Relaxed structures: Ru2CoAl3

Films of Ru2CoAl3 with (101) faces were cut to different thicknesses. Each has the bulk's composition, and bare surfaces. Indices refer to the conventional cell of the ordered crystal (P4/mmm). On the cubic axes of the simpler crystal in which Co and Ru aren't told apart, (101) is of the type {310}. The in-plane lattice was held at the bulk's, and all atoms relaxed.

The (101) surface of Ru2CoAl3 (P4/mmm), 5.6 Å film, relaxed in PBEsol:
12
Lattice="9.2613 0 0 0 2.9339 0 0 0 17.6815" pbc="T T F"
Al 0.648 1.467 6.58
Ru 5.786 0 6.707
Co 8.178 0 7.368
Al 3.818 1.467 7.503
Ru 1.837 0 8.192
Al 6.535 1.467 8.562
Al 9.183 1.467 9.119
Ru 4.62 0 9.489
Al 2.639 1.467 10.179
Co 7.54 0 10.314
Ru 0.671 0 10.974
Al 5.809 1.467 11.102

The (101) surface of Ru2CoAl3 (P4/mmm), 8.4 Å film, spin-polarized, relaxed in PBEsol:
18
Lattice="9.2613 0 0 0 2.9339 0 0 0 20.4666" pbc="T T F"
Ru 5.759 0 6.66
Al 0.597 1.467 6.686
Al 3.77 1.467 7.434
Co 8.161 0 7.515
Ru 1.822 0 8.256
Al 6.493 1.467 8.517
Ru 4.641 0 9.348
Al 9.193 1.467 9.277
Co 7.392 0 10.233
Al 2.761 1.467 10.233
Ru 0.882 0 11.118
Al 5.591 1.467 11.189
Al 8.29 1.467 11.95
Ru 3.7 0 12.21
Co 6.623 0 12.951
Al 1.752 1.467 13.032
Ru 9.024 0 13.807
Al 4.925 1.467 13.781

The (101) surface of Ru2CoAl3 (P4/mmm), 11.1 Å film, relaxed in PBEsol:
24
Lattice="9.2613 0 0 0 2.9339 0 0 0 23.2517" pbc="T T F"
Ru 5.798 0 6.676
Al 0.561 1.467 6.686
Al 3.776 1.467 7.393
Co 8.163 0 7.56
Ru 1.817 0 8.22
Al 6.507 1.467 8.566
Ru 4.615 0 9.309
Al 9.198 1.467 9.311
Al 2.722 1.467 10.202
Co 7.401 0 10.31
Ru 0.863 0 11.158
Al 5.572 1.467 11.168
Ru 3.724 0 12.094
Al 8.277 1.467 12.084
Co 6.448 0 12.941
Al 1.866 1.467 13.049
Ru 9.234 0 13.943
Al 4.651 1.467 13.94
Al 7.341 1.467 14.686
Ru 2.77 0 15.031
Co 5.685 0 15.692
Al 0.812 1.467 15.859
Ru 8.051 0 16.575
Al 4.026 1.467 16.566

The (101) surface of Ru2CoAl3 (P4/mmm), 13.9 Å film, relaxed in PBEsol:
30
Lattice="9.2613 0 0 0 2.9339 0 0 0 26.0368" pbc="T T F"
Ru 5.809 0 6.678
Al 0.561 1.467 6.673
Al 3.783 1.467 7.393
Co 8.159 0 7.55
Ru 1.817 0 8.205
Al 6.509 1.467 8.576
Ru 4.621 0 9.317
Al 9.19 1.467 9.3
Al 2.712 1.467 10.179
Co 7.397 0 10.33
Ru 0.846 0 11.138
Al 5.58 1.467 11.2
Ru 3.705 0 12.068
Al 8.268 1.467 12.119
Co 6.457 0 13.018
Al 1.826 1.467 13.018
Al 4.646 1.467 13.918
Ru 9.209 0 13.969
Al 7.334 1.467 14.837
Ru 2.807 0 14.899
Co 5.517 0 15.707
Al 0.94 1.467 15.857
Ru 8.293 0 16.72
Al 3.724 1.467 16.737
Al 6.405 1.467 17.46
Ru 1.835 0 17.831
Co 4.755 0 18.487
Al 9.131 1.467 18.644
Ru 7.105 0 19.359
Al 3.092 1.467 19.363
